Relaxed structures: PdNiGe2

Superlattices of PdNiGe2 and PdNiSi2 were built with (100) interfaces. Each has n planes of Ge and then n of Si, and n was varied. Indices refer to the conventional cell of the ordered crystal (Pmn21). Each stands free: its atoms and lattice relaxed, so the two kinds of layer share one in-plane lattice. The two pure crystals are given unstrained, in the same structure.

PdNiSiGe (Pm), 1 + 1 superlattice, relaxed in PBE (Quantum ESPRESSO):
{"group": "Pm", "cell": {"a": 5.522, "b": 3.484, "c": 6.015, "beta": 90.28}, "sites": [["Ge", "1a", 0.0644, 0, 0.4228], ["Ge", "1a", 0.5796, 0, 0.0855], ["Ni", "1a", 0.2453, 0, 0.8037], ["Ni", "1b", 0.7501, 0.5, 0.3133], ["Pd", "1a", 0.7377, 0, 0.6902], ["Pd", "1b", 0.2558, 0.5, 0.1831], ["Si", "1b", 0.4255, 0.5, 0.5841], ["Si", "1b", 0.9416, 0.5, 0.9173]]}
